Relaxed structures: ZnBiF6

A uniaxial stress strained ZnBiF6 along [0001]. Positive strain is tensile. The atoms and the rest of the lattice relaxed, so that the only stress is the imposed one.

ZnBiF6 (R-3), relaxed in PBEsol (VASP):
{"group": "R-3", "cell": {"a": 5.589, "c": 14.345}, "sites": [["Bi", "3a", 0, 0, 0], ["F", "18f", 0.0139, 0.4154, 0.2467], ["Zn", "3b", 0, 0, 0.5]]}

ZnBiF6 (R-3), -2.4% uniaxial strain along [0001], relaxed in PBEsol (VASP):
{"group": "R-3", "cell": {"a": 5.681, "c": 14.002}, "sites": [["Bi", "3a", 0, 0, 0], ["F", "18f", 0.0137, 0.4223, 0.2466], ["Zn", "3b", 0, 0, 0.5]]}

ZnBiF6 (R-3), -1.2% uniaxial strain along [0001], relaxed in PBEsol (VASP):
{"group": "R-3", "cell": {"a": 5.616, "c": 14.174}, "sites": [["Bi", "3a", 0, 0, 0], ["F", "18f", 0.0139, 0.5987, 0.2467], ["Zn", "3b", 0, 0, 0.5]]}

ZnBiF6 (R-3), +1.2% uniaxial strain along [0001], relaxed in PBEsol (VASP):
{"group": "R-3", "cell": {"a": 5.537, "c": 14.518}, "sites": [["Bi", "3a", 0, 0, 0], ["F", "18f", 0.014, 0.4116, 0.2468], ["Zn", "3b", 0, 0, 0.5]]}

ZnBiF6 (R-3), +2.4% uniaxial strain along [0001], relaxed in PBEsol (VASP):
{"group": "R-3", "cell": {"a": 5.504, "c": 14.691}, "sites": [["Bi", "3a", 0, 0, 0], ["F", "18f", 0.014, 0.4107, 0.2468], ["Zn", "3b", 0, 0, 0.5]]}

ZnBiF6 (R-3), +2.4% uniaxial strain along [0001], other dimensions held, relaxed in PBEsol (VASP):
{"group": "R-3", "cell": {"a": 5.589, "c": 14.691}, "sites": [["Bi", "3a", 0, 0, 0], ["F", "18f", 0.0137, 0.4259, 0.2468], ["Zn", "3b", 0, 0, 0.5]]}
